Relaxed structures: LaMn2GeSi

In LaMn2GeSi, every La atom was replaced by Y, Pr or Dy. Each began in the structure of LaMn2GeSi, and the atoms and the lattice relaxed within its symmetry.

LaMn2GeSi (I4mm), spin-polarized, relaxed in vdW-DF (SIESTA):
{"group": "I4mm", "cell": {"a": 4.092, "c": 11.15}, "sites": [["Ge", "2a", 0, 0, 0.6269], ["La", "2a", 0, 0, 0.9993], ["Mn", "4b", 0, 0.5, 0.256], ["Si", "2a", 0, 0, 0.37]]}

YMn2GeSi (I4mm), spin-polarized, relaxed in HSE06 (our DFT code) (doubtful):
{"group": "I4mm", "cell": {"a": 4.088, "c": 11.035}, "sites": [["Ge", "2a", 0, 0, 0.6091], ["Mn", "4b", 0, 0.5, 0.254], ["Si", "2a", 0, 0, 0.3907], ["Y", "2a", 0, 0, 0.0004]]}

YMn2GeSi (I4mm), spin-polarized, relaxed in vdW-DF (SIESTA):
{"group": "I4mm", "cell": {"a": 3.97, "c": 10.758}, "sites": [["Ge", "2a", 0, 0, 0.6182], ["Mn", "4b", 0, 0.5, 0.2564], ["Si", "2a", 0, 0, 0.3794], ["Y", "2a", 0, 0, 0.9979]]}

PrMn2GeSi (I4mm), spin-polarized, relaxed in PBEsol (our DFT code):
{"group": "I4mm", "cell": {"a": 3.918, "c": 10.4}, "sites": [["Ge", "2a", 0, 0, 0.6216], ["Mn", "4b", 0, 0.5, 0.2555], ["Pr", "2a", 0, 0, 0.9984], ["Si", "2a", 0, 0, 0.3771]]}

PrMn2GeSi (I4mm), spin-polarized, relaxed in HSE06 (our DFT code) (doubtful):
{"group": "I4mm", "cell": {"a": 4.206, "c": 11.048}, "sites": [["Ge", "2a", 0, 0, 0.6122], ["Mn", "4b", 0, 0.5, 0.2537], ["Pr", "2a", 0, 0, 0.001], ["Si", "2a", 0, 0, 0.3877]]}

DyMn2GeSi (I4mm), spin-polarized, relaxed in PBEsol (our DFT code):
{"group": "I4mm", "cell": {"a": 3.876, "c": 10.361}, "sites": [["Dy", "2a", 0, 0, 0.9989], ["Ge", "2a", 0, 0, 0.6198], ["Mn", "4b", 0, 0.5, 0.2553], ["Si", "2a", 0, 0, 0.3789]]}

DyMn2GeSi (I4mm), spin-polarized, relaxed in HSE06 (our DFT code) (doubtful):
{"group": "I4mm", "cell": {"a": 4.084, "c": 11.032}, "sites": [["Dy", "2a", 0, 0, 0.0003], ["Ge", "2a", 0, 0, 0.6095], ["Mn", "4b", 0, 0.5, 0.254], ["Si", "2a", 0, 0, 0.3903]]}

DyMn2GeSi (I4mm), held on the lattice of LaMn2GeSi, spin-polarized, relaxed in PBEsol (our DFT code):
{"group": "I4mm", "cell": {"a": 3.98, "c": 10.693}, "sites": [["Dy", "2a", 0, 0, 0.9985], ["Ge", "2a", 0, 0, 0.6226], ["Mn", "4b", 0, 0.5, 0.2555], ["Si", "2a", 0, 0, 0.3762]]}
